Crystal record: Sr2PbNbO6 (I4/m)

This crystal was derived from Sr2ZrTiO6 (P4mm) by replacing Ti by Nb, then replacing Zr by Pb, then relaxing it anew from a structure of space group I4/m.

Our DFT code relaxed the cell in r2SCAN, with our DFT code's soft PAW datasets, plane waves to 500 eV, Gaussian smearing of 0.1 eV. A copy was also relaxed with PBE (our DFT code) and the machine-learned potential MACE-MPA-0.

Computing times, on virtual CPUs of a shared Intel Xeon (Granite Rapids) server
Method | k-points | One run
r2SCAN (our DFT code) | 8×8×8 | 62 s on 1 CPU
r2SCAN (VASP) | 8×8×8 | not given
PBE (our DFT code) | 8×8×8 | 24 s on 1 CPU
LAK (VASP) | 8×8×8 | not given
MACE-MPA-0 | n/a | under 1 s on 1 CPU
One run is the wall time to compute the 10-atom cell from scratch, at fixed geometry with those k-points, plus any analysis of its bands, orbitals and charges, which differs between methods.

A machine-learned potential finds that this structure, once disturbed, distorts and gains at least 65 meV per atom. The density of states is a broadened average over interpolated bands, and can be 20% or more from the value at the Fermi level itself.

data_Sr2PbNbO6
_symmetry_space_group_name_H-M 'I4/m'
_symmetry_Int_Tables_number 87
_cell_length_a 5.834
_cell_length_b 5.834
_cell_length_c 8.539
_cell_angle_alpha 90
_cell_angle_beta 90
_cell_angle_gamma 90
loop_
_atom_site_label
_atom_site_fract_x
_atom_site_fract_y
_atom_site_fract_z
O1 0 0 0.2326
O2 0.3018 0.1584 0
Nb1 0 0 0
Sr1 0 0.5 0.25
Pb1 0 0 0.5

Property | r2SCAN | PBE | MACE-MPA-0
Formation energy (eV/atom) | −2.590 | −2.352 | −2.495
Volume per atom (Å³) | 14.53 | 14.94 | 15.29
Density of states at E_F (states/eV per atom) | 0.20 | 0.22 | n/a

It has no band gap in r2SCAN, and the states at the Fermi level are mainly O p and Pb s.

At 0 K, MACE-MPA-0 finds it unstable, with imaginary vibration at the zone centre (down to 122i cm⁻¹).